Crystal record: AgMn3F10 (Fddd)

The starting structure is that of NaTi3F10 (Fdd2), with Ti replaced by Mn, and Na replaced by Ag.

VASP relaxed the atoms and the lattice in PBE+U, with PBE PAW potentials (F, Mn_pv, Ag), a 520 eV cutoff, Gaussian smearing of 0.05 eV, U = 3.9 eV on Mn d and 4×4×4 k-points along the computed cell's own vectors. r2SCAN was run once at that geometry, with no U, from the same starting spins. The spins are collinear and spin–orbit coupling is left out, so no moment has an orbital part. An atom's moment is the part within a sphere round it, so the atoms' moments needn't add up to the cell's. In a test, such moments on V to Ni lay typically 0.2 to 0.4 μB from measured ordered moments. In a test, a search of spin orders like the one below ended with antiparallel spins for three in four known antiferromagnets, and with parallel ones for seven in eight ferromagnets.

Computing times, on virtual CPUs of a shared Intel Xeon server
Method | k-points | Work | Runs | Total CPU time
PBE+U (VASP) | 4×4×4 | 1 cell of 28 atoms, relaxed | 4 | 9.3 h
r2SCAN (VASP) | 4×4×4 | 1 cell of 28 atoms, fixed geometry | 1 | 7.2 h
A total includes any relaxation, mostly from another method's geometry, and further runs for band edges, spin states, other properties or references, whose cells and meshes can differ.

The PBE+U formation energy is against the pure elements, each relaxed by the same method but with no U on Mn. It includes the fitted corrections of Wang et al. (2021) that the Materials Project uses: −0.462 eV for each F and −1.668 eV for each Mn. In a test on known compounds, such values lay typically 0.05 eV per atom from measured enthalpies, and over 0.18 in one case of ten. It doesn't show whether the crystal is stable against other compounds.

The crystal is orthorhombic (Fddd). Its 28-atom cell in extended XYZ format, in Å:
28
Lattice="0 8.0335 3.7728 6.7416 0 3.7728 6.7416 8.0335 0" pbc="T T T"
F 6.742 2.197 3.719
F 6.742 13.87 3.719
F 3.371 6.214 1.833
F 3.371 1.82 1.833
F 10.708 8.033 3.719
F 2.775 8.033 3.719
F 6.146 4.017 1.833
F 0.595 4.017 1.833
F 8.79 12.034 4.245
F 4.693 4.033 4.245
F 8.064 8.017 2.358
F 5.419 8.05 2.358
F 6.742 10.159 3.719
F 6.742 5.908 3.719
F 10.112 14.175 5.606
F 10.112 9.925 5.606
F 8.79 4.033 3.194
F 4.693 12.034 3.194
F 8.064 8.05 5.08
F 5.419 8.017 5.08
Mn 6.742 8.033 3.719
Mn 10.112 12.05 5.606
Mn 6.742 4.038 3.719
Mn 6.742 12.029 3.719
Mn 10.112 8.055 5.606
Mn 3.371 8.012 5.606
Ag 6.742 8.033 7.492
Ag 3.371 4.017 1.833

Spin moments in μB, in the same order of atoms:
PBE+U: −0.02 −0.02 −0.02 −0.02 0.00 0.00 0.00 0.00 0.01 0.01 0.01 0.01 0.02 0.02 0.02 0.02 0.01 0.01 0.01 0.01 3.91 3.91 3.95 3.95 3.95 3.95 −0.12 −0.12
r2SCAN: 0.00 0.00 0.00 0.00 0.02 0.02 0.02 0.02 0.03 0.03 0.03 0.03 0.04 0.04 0.04 0.04 0.03 0.03 0.03 0.03 3.84 3.84 3.85 3.85 3.85 3.85 −0.10 −0.10

Net spin moment of the 28-atom cell: PBE+U gives 24.00 μB, r2SCAN gives 24.00 μB
Formation energy: PBE+U gives −2.578 eV/atom
Volume: PBE+U gives 14.59 Å³ per atom

In PBE+U the state given has parallel spins, and a gap at the computed k-points. Its spins started with sizes of 5 μB on Mn. The crystal was first relaxed from a start with parallel spins, and two other patterns of signs were then tried at that geometry. The first state is the one given. The nearest other had antiparallel spins that cancel, and lay 27 meV per atom of Mn above it. An order that wasn't tried may lie lower. The relaxation kept the symmetry of the atoms and their starting spins. Any distortions of under 0.02 Å were then averaged out. The crystal started in the space group Fdd2 and ended in Fddd.